Relaxed structures: BiSI

One point defect at a time was put into BiSI: Bi vacancy; S interstitial. The perfect cell has 24 atoms. Its lattice was held, and the atoms relaxed.

A neutral Bi vacancy in BiSI (Pnma), 24-atom cell, spin-polarized, relaxed in r2SCAN+D3(BJ) (VASP):
23
Lattice="0 -8.3469 0 8.6009 0 0 0 4.1735 10.3933" pbc="T T T"
S 7.419 -4.807 0.389
S 7.419 -1.454 0.389
Bi 1.242 -5.129 1.319
Bi 1.242 -1.132 1.319
I 4.479 -7.304 1.765
I 4.327 -3.13 1.831
I 8.534 1.043 3.26
I 0.129 -3.13 3.503
Bi 5.484 -5.205 3.992
Bi 5.484 -1.055 3.992
S 3.02 -5.237 4.724
S 3.02 -1.023 4.724
S 5.798 1.043 5.74
S 5.721 -3.13 5.787
Bi 3.211 -3.13 6.543
Bi 3.336 1.043 6.521
I 0.192 -5.198 7.019
I 0.192 -1.062 7.019
I 4.336 -1.051 8.662
I 4.336 3.138 8.662
Bi 7.714 -3.13 8.819
S 7.738 1.043 9.606
S 1.396 -3.13 10.022

A neutral Bi vacancy in BiSI (Pnma), 24-atom cell, spin-polarized, relaxed in rev-vdW-DF2 (VASP):
23
Lattice="0 -8.3553 0 8.5436 0 0 0 4.1777 10.3208" pbc="T T T"
S 7.373 -4.824 0.398
S 7.373 -1.442 0.398
Bi 1.289 -5.152 1.336
Bi 1.289 -1.114 1.336
I 4.471 -7.311 1.704
I 4.292 -3.133 1.768
I 8.472 1.044 3.286
I 0.095 -3.133 3.508
Bi 5.489 -5.203 3.963
Bi 5.489 -1.063 3.963
S 2.973 -5.238 4.638
S 2.973 -1.028 4.638
S 5.769 1.044 5.722
S 5.683 -3.133 5.778
Bi 3.121 -3.133 6.492
Bi 3.256 1.044 6.45
I 0.179 -5.209 6.97
I 0.179 -1.057 6.97
I 4.306 -1.05 8.605
I 4.306 3.139 8.605
Bi 7.594 -3.133 8.819
S 7.741 1.044 9.511
S 1.415 -3.133 9.939

A neutral Bi vacancy in BiSI (Pnma), 24-atom cell, spin-polarized, relaxed in LDA (CP2K):
23
Lattice="0 -8.2755 0 8.3948 0 0 0 4.1378 10.0265" pbc="T T T"
S 7.244 -4.773 0.382
S 7.244 -1.434 0.382
Bi 1.284 -5.119 1.305
Bi 1.284 -1.088 1.305
I 4.442 -7.241 1.613
I 4.259 -3.103 1.684
I 8.357 1.034 3.255
I 0.113 -3.103 3.445
Bi 5.43 -5.15 3.851
Bi 5.43 -1.057 3.851
S 2.917 -5.185 4.471
S 2.917 -1.022 4.471
S 5.672 1.034 5.591
S 5.577 -3.103 5.654
Bi 3.021 -3.103 6.312
Bi 3.166 1.034 6.256
I 0.134 -5.178 6.744
I 0.134 -1.028 6.744
I 4.207 -1.041 8.393
I 4.207 3.11 8.393
Bi 7.405 -3.103 8.588
S 7.634 1.034 9.207
S 1.396 -3.103 9.626

A neutral S interstitial in BiSI (Pnma), 24-atom cell, relaxed in r2SCAN+D3(BJ) (VASP):
25
Lattice="0 -8.3469 0 8.6009 0 0 0 4.1735 10.3933" pbc="T T T"
S 7.18 -5.174 0.487
S 7.193 -1.051 0.487
Bi 1.092 -5.189 1.285
Bi 1.089 -0.999 1.28
I 4.056 -3.152 1.639
I 4.128 -7.302 1.726
I 8.516 0.981 3.335
I 8.495 -3.143 3.422
Bi 5.256 -1.111 3.661
Bi 5.539 -5.055 3.846
S 2.837 -1.132 4.643
S 3.083 -5.373 4.721
S 5.697 -3.05 5.559
S 5.475 0.356 5.948
S 6.546 2.039 5.917
Bi 3.237 -3.238 6.475
Bi 2.963 0.917 6.471
I 0.053 -1.045 6.984
I 0.47 -4.987 7.149
I 4.291 3.028 8.588
I 4.19 -1.208 8.73
Bi 7.432 -3.114 9.133
Bi 7.466 1.032 9.133
S 1.292 -3.087 9.94
S 1.316 1.02 9.887

A neutral S interstitial in BiSI (Pnma), 24-atom cell, relaxed in rev-vdW-DF2 (VASP):
25
Lattice="0 -8.3553 0 8.5436 0 0 0 4.1777 10.3208" pbc="T T T"
S 7.113 -5.183 0.534
S 7.125 -1.053 0.531
Bi 1.134 -5.204 1.273
Bi 1.135 -1.002 1.263
I 4.048 -3.167 1.602
I 4.11 -7.31 1.689
I 8.461 0.979 3.345
I 8.455 -3.145 3.425
Bi 5.305 -1.114 3.626
Bi 5.548 -5.066 3.801
S 3.041 -5.364 4.641
S 2.817 -1.136 4.553
S 5.696 -3.054 5.546
S 5.432 0.33 5.939
S 6.522 2.033 5.922
Bi 3.187 -3.22 6.406
Bi 2.884 0.927 6.405
I 0.046 -1.052 6.923
I 0.461 -4.979 7.088
I 4.246 3.034 8.551
I 4.145 -1.195 8.699
Bi 7.306 -3.114 9.085
Bi 7.354 1.036 9.078
S 1.283 -3.091 9.828
S 1.311 1.023 9.783

A neutral S interstitial in BiSI (Pnma), 24-atom cell, relaxed in LDA (CP2K):
25
Lattice="0 -8.2755 0 8.3948 0 0 0 4.1378 10.0265" pbc="T T T"
S 6.992 -5.137 0.564
S 7 -1.044 0.558
Bi 1.151 -5.16 1.245
Bi 1.148 -0.992 1.235
I 4.014 -3.124 1.503
I 4.087 -7.239 1.605
I 8.348 0.97 3.297
I 8.347 -3.113 3.369
Bi 5.261 -1.098 3.529
Bi 5.462 -5.009 3.653
S 2.767 -1.129 4.381
S 2.971 -5.308 4.463
S 5.608 -3.035 5.413
S 5.33 0.324 5.815
S 6.397 2.014 5.764
Bi 3.11 -3.193 6.218
Bi 2.795 0.916 6.201
I 8.381 -1.051 6.69
I 0.421 -4.933 6.867
I 4.14 3.006 8.33
I 4.051 -1.181 8.479
Bi 7.14 -3.08 8.836
Bi 7.198 1.027 8.833
S 1.264 -3.06 9.513
S 1.294 1.01 9.478
